Relaxed structures: BaAu2Sn2

In BaAu2Sn2, every Ba atom was replaced by Ca, Sr or La. Each began in the structure of BaAu2Sn2, and the atoms and the lattice relaxed within its symmetry.

BaAu2Sn2 (P21/m), relaxed in r2SCAN (our DFT code):
{"group": "P2_1/m", "cell": {"a": 4.88, "b": 4.825, "c": 11.181, "beta": 91.14}, "sites": [["Au", "2e", 0.2083, 0.25, 0.9994], ["Au", "2e", 0.2572, 0.75, 0.6305], ["Ba", "2e", 0.244, 0.75, 0.2432], ["Sn", "2e", 0.2474, 0.25, 0.4982], ["Sn", "2e", 0.2829, 0.75, 0.8778]]}

BaAu2Sn2 (P21/m), relaxed in BEEF-vdW (VASP):
{"group": "P2_1/m", "cell": {"a": 4.937, "b": 4.927, "c": 11.506, "beta": 90.55}, "sites": [["Au", "2e", 0.2304, 0.25, 0.9996], ["Au", "2e", 0.2494, 0.75, 0.6345], ["Ba", "2e", 0.2463, 0.75, 0.2402], ["Sn", "2e", 0.2513, 0.25, 0.4999], ["Sn", "2e", 0.2658, 0.75, 0.8764]]}

CaAu2Sn2 (P21/m), relaxed in PBEsol (our DFT code):
{"group": "P2_1/m", "cell": {"a": 4.973, "b": 4.53, "c": 10.779, "beta": 97.77}, "sites": [["Au", "2e", 0.1731, 0.25, 0.0066], ["Au", "2e", 0.3034, 0.75, 0.6365], ["Ca", "2e", 0.2624, 0.75, 0.2373], ["Sn", "2e", 0.2348, 0.25, 0.4856], ["Sn", "2e", 0.3052, 0.75, 0.8831]]}

CaAu2Sn2 (P21/m), relaxed in BEEF-vdW (VASP):
{"group": "P2_1/m", "cell": {"a": 5.119, "b": 4.679, "c": 11.1, "beta": 98.5}, "sites": [["Au", "2e", 0.1786, 0.25, 0.0054], ["Au", "2e", 0.3368, 0.75, 0.6397], ["Ca", "2e", 0.2713, 0.75, 0.2337], ["Sn", "2e", 0.2164, 0.25, 0.487], ["Sn", "2e", 0.2966, 0.75, 0.8825]]}

SrAu2Sn2 (P21/m), relaxed in PBEsol (our DFT code) (doubtful: two programs disagree under PBEsol):
{"group": "P2_1/m", "cell": {"a": 4.78, "b": 4.622, "c": 11.153, "beta": 92.06}, "sites": [["Au", "2e", 0.1949, 0.25, 0.0009], ["Au", "2e", 0.2554, 0.75, 0.6364], ["Sn", "2e", 0.2521, 0.25, 0.495], ["Sn", "2e", 0.2968, 0.75, 0.8756], ["Sr", "2e", 0.2353, 0.75, 0.2411]]}

SrAu2Sn2 (P21/m), relaxed in BEEF-vdW (VASP):
{"group": "P2_1/m", "cell": {"a": 4.883, "b": 4.769, "c": 11.584, "beta": 91.74}, "sites": [["Au", "2e", 0.2046, 0.25, 0.001], ["Au", "2e", 0.2317, 0.75, 0.6406], ["Sn", "2e", 0.2646, 0.25, 0.4973], ["Sn", "2e", 0.2877, 0.75, 0.8755], ["Sr", "2e", 0.2376, 0.75, 0.2378]]}

LaAu2Sn2 (P21/m), relaxed in PBEsol (our DFT code):
{"group": "P2_1/m", "cell": {"a": 4.719, "b": 4.6, "c": 10.993, "beta": 91.15}, "sites": [["Au", "2e", 0.1933, 0.25, 0.9999], ["Au", "2e", 0.2366, 0.75, 0.6363], ["La", "2e", 0.2346, 0.75, 0.2386], ["Sn", "2e", 0.2615, 0.25, 0.4977], ["Sn", "2e", 0.3059, 0.75, 0.8743]]}

LaAu2Sn2 (P21/m), relaxed in BEEF-vdW (VASP):
{"group": "P2_1/m", "cell": {"a": 4.735, "b": 4.785, "c": 11.385, "beta": 90.37}, "sites": [["Au", "2e", 0.161, 0.75, 0.6427], ["Au", "2e", 0.198, 0.25, 0.9914], ["La", "2e", 0.2442, 0.75, 0.2351], ["Sn", "2e", 0.2917, 0.25, 0.5115], ["Sn", "2e", 0.3045, 0.75, 0.8723]]}

LaAu2Sn2 (P21/m), relaxed in HSE06 (our DFT code):
{"group": "P2_1/m", "cell": {"a": 4.641, "b": 4.665, "c": 11.268, "beta": 91.0}, "sites": [["Au", "2e", 0.2176, 0.25, 0.9972], ["Au", "2e", 0.2182, 0.75, 0.6381], ["La", "2e", 0.2481, 0.75, 0.2367], ["Sn", "2e", 0.2703, 0.25, 0.5024], ["Sn", "2e", 0.2782, 0.75, 0.8717]]}

CaAu2Sn2 (P21/m), held on the lattice of BaAu2Sn2, relaxed in r2SCAN (our DFT code):
{"group": "P2_1/m", "cell": {"a": 4.88, "b": 4.825, "c": 11.181, "beta": 91.14}, "sites": [["Au", "2e", 0.1933, 0.25, 0.997], ["Au", "2e", 0.2678, 0.75, 0.6341], ["Ca", "2e", 0.2353, 0.75, 0.2261], ["Sn", "2e", 0.2401, 0.25, 0.4968], ["Sn", "2e", 0.3006, 0.75, 0.8764]]}

CaAu2Sn2 (P21/m), held on the lattice of BaAu2Sn2, relaxed in PBEsol (our DFT code):
{"group": "P2_1/m", "cell": {"a": 4.837, "b": 4.764, "c": 11.084, "beta": 91.31}, "sites": [["Au", "2e", 0.186, 0.25, 0.9979], ["Au", "2e", 0.2586, 0.75, 0.636], ["Ca", "2e", 0.2275, 0.75, 0.2298], ["Sn", "2e", 0.2468, 0.25, 0.4961], ["Sn", "2e", 0.3094, 0.75, 0.8779]]}
